Relaxed structures: Al2S3

Films of Al2S3 with (0001) faces were cut to different thicknesses. Each has the bulk's composition, and bare surfaces. The in-plane lattice was held at the bulk's, and all atoms relaxed.

The (0001) surface of Al2S3 (R-3c), 5.4 Å film, relaxed in PBEsol (GPAW):
10
Lattice="6.0288 0 0 -3.0144 5.2211 0 0 0 17.9377" pbc="T T F"
S 1.917 0.16 7.502
S 4.932 1.581 7.502
Al 0 3.481 7.508
S 2.194 3.481 7.502
Al 0 0 8.969
Al 3.014 1.74 8.969
S 4.111 0.16 10.435
S 1.097 1.581 10.435
Al 0 3.481 10.43
S 3.835 3.481 10.435

The (0001) surface of Al2S3 (R-3c), 8.2 Å film, relaxed in PBEsol (GPAW):
15
Lattice="6.0288 0 0 -3.0144 5.2211 0 0 0 20.6571" pbc="T T F"
S 2.01 0 7.553
S -1.005 1.74 7.553
S 2.01 3.481 7.553
Al 0 0 8.681
Al 3.014 1.74 8.681
Al 0 3.481 8.681
S 4.019 0 10.329
S 1.005 1.74 10.329
S -2.01 3.481 10.329
Al 0 0 11.976
Al 3.014 1.74 11.976
Al 0 3.481 11.976
S 2.01 0 13.104
S -1.005 1.74 13.104
S 2.01 3.481 13.104

The (0001) surface of Al2S3 (R-3c), 10.9 Å film, relaxed in PBEsol (GPAW):
20
Lattice="6.0288 0 0 -3.0144 5.2211 0 0 0 23.3765" pbc="T T F"
S 2.05 0.071 7.528
S 4.942 1.74 7.528
S 2.05 3.41 7.528
Al 0 0 8.552
Al 0 3.481 8.552
Al 3.014 1.74 8.85
S 0.954 1.74 10.302
S -1.984 3.524 10.302
S 1.03 5.177 10.302
Al 0 0 11.688
Al 0 3.481 11.688
S -0.954 1.74 13.074
S 1.984 3.524 13.074
S -1.03 5.177 13.074
Al 3.014 1.74 14.527
Al 0 0 14.825
Al 0 3.481 14.825
S 3.978 0.071 15.848
S 1.087 1.74 15.848
S 3.978 3.41 15.848
